Relaxed structures: TeAsI

In TeAsI, a fraction x of the As atoms was replaced by P. Every composition used one cell of 12 atoms with 4 of these sites, and the atoms and the lattice relaxed.

TeAsI (P3m1), relaxed in SCAN+rVV10 (VASP):
{"group": "P3m1", "cell": {"a": 4.036, "c": 6.773}, "sites": [["As", "1a", 0, 0, 0.0019], ["I", "1b", "1/3", "2/3", 0.7167], ["Te", "1c", "2/3", "1/3", 0.2285]]}

Te4As3PI4 (P3m1), relaxed in rVV10 (our DFT code):
{"group": "P3m1", "cell": {"a": 8.208, "c": 6.656}, "sites": [["As", "3d", 0.0039, 0.502, 0.999], ["I", "1c", "2/3", "1/3", 0.6909], ["I", "3d", 0.1659, 0.3318, 0.7072], ["P", "1a", 0, 0, 0.0281], ["Te", "1b", "1/3", "2/3", 0.2362], ["Te", "3d", 0.324, 0.162, 0.2382]]}

Te4As3PI4 (P3m1), relaxed in SCAN+rVV10 (VASP):
{"group": "P3m1", "cell": {"a": 8.026, "c": 6.756}, "sites": [["As", "3d", 0.0046, 0.5023, 0.9936], ["I", "1c", "2/3", "1/3", 0.7049], ["I", "3d", 0.1667, 0.3335, 0.7195], ["P", "1a", 0, 0, 0.0321], ["Te", "1b", "1/3", "2/3", 0.2236], ["Te", "3d", 0.3243, 0.1622, 0.2295]]}

Te4As3PI4 (P3m1), relaxed in HSE06+D3 (VASP):
{"group": "P3m1", "cell": {"a": 7.993, "c": 6.746}, "sites": [["As", "3d", 0.0048, 0.5024, 0.9942], ["I", "1c", "2/3", "1/3", 0.7051], ["I", "3d", 0.1666, 0.3331, 0.7222], ["P", "1a", 0, 0, 0.0285], ["Te", "1b", "1/3", "2/3", 0.223], ["Te", "3d", 0.3227, 0.1614, 0.2275]]}

Te4As3PI4 (P3m1), relaxed in LDA (CP2K):
{"group": "P3m1", "cell": {"a": 7.973, "c": 6.531}, "sites": [["As", "3d", 0.0023, 0.5011, 0.9987], ["I", "1c", "2/3", "1/3", 0.7001], ["I", "3d", 0.1643, 0.3286, 0.712], ["P", "1a", 0, 0, 0.0126], ["Te", "1b", "1/3", "2/3", 0.2376], ["Te", "3d", 0.3246, 0.1623, 0.2353]]}

Te2AsPI2 (Pm), relaxed in r2SCAN+D3(BJ) (our DFT code):
{"group": "Pm", "cell": {"a": 6.717, "b": 3.984, "c": 6.922, "beta": 90.02}, "sites": [["As", "1b", 0.0103, 0.5, 0.4945], ["I", "1a", 0.2924, 0, 0.6691], ["I", "1b", 0.2766, 0.5, 0.1647], ["P", "1a", 0.9817, 0, 0.004], ["Te", "1a", 0.7735, 0, 0.325], ["Te", "1b", 0.7713, 0.5, 0.8427]]}

Te2AsPI2 (Pm), relaxed in rVV10 (our DFT code):
{"group": "Pm", "cell": {"a": 6.634, "b": 4.071, "c": 7.069, "beta": 90.01}, "sites": [["As", "1b", 0.0082, 0.5, 0.4944], ["I", "1a", 0.3045, 0, 0.6692], ["I", "1b", 0.2877, 0.5, 0.1647], ["P", "1a", 0.9781, 0, 0.004], ["Te", "1a", 0.7645, 0, 0.3251], ["Te", "1b", 0.7629, 0.5, 0.8425]]}

Te2AsPI2 (Pm), relaxed in SCAN+rVV10 (VASP):
{"group": "Pm", "cell": {"a": 6.723, "b": 3.981, "c": 6.919, "beta": 90.12}, "sites": [["As", "1b", 0.0136, 0.5, 0.494], ["I", "1a", 0.2922, 0, 0.6678], ["I", "1b", 0.2757, 0.5, 0.1663], ["P", "1a", 0.9786, 0, 0.0046], ["Te", "1a", 0.7748, 0, 0.3246], ["Te", "1b", 0.7709, 0.5, 0.8428]]}

Te2AsPI2 (Pm), relaxed in HSE06+D3 (VASP):
{"group": "Pm", "cell": {"a": 6.721, "b": 3.946, "c": 6.932, "beta": 90.21}, "sites": [["As", "1b", 0.9796, 0.5, 0.4859], ["I", "1a", 0.7075, 0, 0.6701], ["I", "1b", 0.7267, 0.5, 0.1701], ["P", "1a", 0.0275, 0, 0.0024], ["Te", "1a", 0.221, 0, 0.3251], ["Te", "1b", 0.2319, 0.5, 0.8463]]}

Te2AsPI2 (Pm), relaxed in LDA (CP2K):
{"group": "Pm", "cell": {"a": 6.504, "b": 3.958, "c": 6.866, "beta": 90.03}, "sites": [["As", "1b", 0.9959, 0.5, 0.4982], ["I", "1a", 0.7043, 0, 0.6713], ["I", "1b", 0.7162, 0.5, 0.1611], ["P", "1a", 0.0087, 0, 0.0029], ["Te", "1a", 0.236, 0, 0.325], ["Te", "1b", 0.2331, 0.5, 0.8415]]}

Te4AsP3I4 (P3m1), relaxed in rVV10 (our DFT code):
{"group": "P3m1", "cell": {"a": 8.092, "c": 6.61}, "sites": [["As", "1c", "2/3", "1/3", 0.9837], ["I", "1b", "1/3", "2/3", 0.7194], ["I", "3d", 0.3305, 0.1652, 0.7009], ["P", "3d", 0.1695, 0.339, 0.0148], ["Te", "1a", 0, 0, 0.2354], ["Te", "3d", 0.008, 0.504, 0.2342]]}

Te4AsP3I4 (P3m1), relaxed in SCAN+rVV10 (VASP):
{"group": "P3m1", "cell": {"a": 7.917, "c": 6.696}, "sites": [["As", "1c", "2/3", "1/3", 0.9745], ["I", "1b", "1/3", "2/3", 0.7314], ["I", "3d", 0.3314, 0.1657, 0.7115], ["P", "3d", 0.1701, 0.3401, 0.0147], ["Te", "1a", 0, 0, 0.2293], ["Te", "3d", 0.0078, 0.5039, 0.2248]]}

Te4AsP3I4 (P3m1), relaxed in HSE06+D3 (VASP):
{"group": "P3m1", "cell": {"a": 7.868, "c": 6.69}, "sites": [["As", "1b", "1/3", "2/3", 0.9764], ["I", "1a", 0, 0, 0.7361], ["I", "3d", 0.5012, 0.0024, 0.7156], ["P", "3d", 0.3268, 0.1634, 0.012], ["Te", "1c", "2/3", "1/3", 0.2255], ["Te", "3d", 0.1623, 0.3247, 0.2226]]}

Te4AsP3I4 (P3m1), relaxed in LDA (CP2K):
{"group": "P3m1", "cell": {"a": 7.865, "c": 6.482}, "sites": [["As", "1b", "1/3", "2/3", 0.9932], ["I", "1a", 0, 0, 0.7205], ["I", "3d", 0.5027, 0.0053, 0.7093], ["P", "3d", 0.3307, 0.1654, 0.0052], ["Te", "1c", "2/3", "1/3", 0.2304], ["Te", "3d", 0.1627, 0.3254, 0.2336]]}

TePI (P3m1), relaxed in SCAN+rVV10 (VASP):
{"group": "P3m1", "cell": {"a": 3.925, "c": 6.661}, "sites": [["I", "1b", "1/3", "2/3", 0.7186], ["P", "1a", 0, 0, 0.0048], ["Te", "1c", "2/3", "1/3", 0.2238]]}

TePI (P3m1), relaxed in HSE06+D3 (VASP):
{"group": "P3m1", "cell": {"a": 3.899, "c": 6.668}, "sites": [["I", "1b", "1/3", "2/3", 0.2756], ["P", "1a", 0, 0, 0.9976], ["Te", "1c", "2/3", "1/3", 0.7797]]}
